Crystal record: Ga2InB2P5 (Cm)

This crystal was modelled from Ga2AlB2As5 (Cm; itself made from GaAs by substitution) by replacing As by P, then replacing Al by In.

How was it computed?
PBEsol: plane-wave DFT, gave the structure
HSE06: hybrid DFT, relaxed for itself
MACE-MPA-0: machine-learned potential, relaxed for itself

Computing times, on virtual CPUs of a shared AMD EPYC server
Method | k-points | One run
PBEsol | 8×6×8 | 84 s on 1 CPU
r2SCAN | 8×6×8 | 76 s on 1 CPU
HSE06 | 8×6×8 | 63 s on 8 CPUs
MACE-MPA-0 | n/a | under 1 s on 1 CPU
One run is the wall time to compute the 10-atom cell from scratch, at fixed geometry with those k-points, plus any analysis of its bands, orbitals and charges, which differs between methods.

The formation energy's elemental references include orthorhombic P.

Where are the atoms?
{"space_group": "Cm (No. 8)", "abc_angstrom": [19.226, 3.592, 5.133], "angles": [90, 105.47, 90], "sites": [["B", "2a", 0.1881, 0, 0.1733], ["B", "2a", 0.6057, 0, 0.59], ["In", "2a", 0.7878, 0, 0.7808], ["Ga", "2a", 0.0161, 0, 0.015], ["Ga", "2a", 0.4023, 0, 0.4075], ["P", "2a", 0.5145, 0, 0.2959], ["P", "2a", 0.9075, 0, 0.6871], ["P", "2a", 0.2849, 0, 0.1054], ["P", "2a", 0.68, 0, 0.3797], ["P", "2a", 0.1131, 0, 0.8152]]}

What does the calculation predict?
Method | Band gap (eV) | Formation energy (eV/atom) | Volume per atom (Å³) | Bulk modulus (GPa)
PBEsol | 0.05 | −0.172 | 17.08 | 98
HSE06 | 0.87 | −0.231 | 17.29 | n/a
MACE-MPA-0 | n/a | −0.123 | 17.61 | 81

The PBEsol gap is so narrow that the bands may be crossed or inverted.

What is known of its stability?
At 0 K, PBEsol finds no imaginary vibration at the zone centre.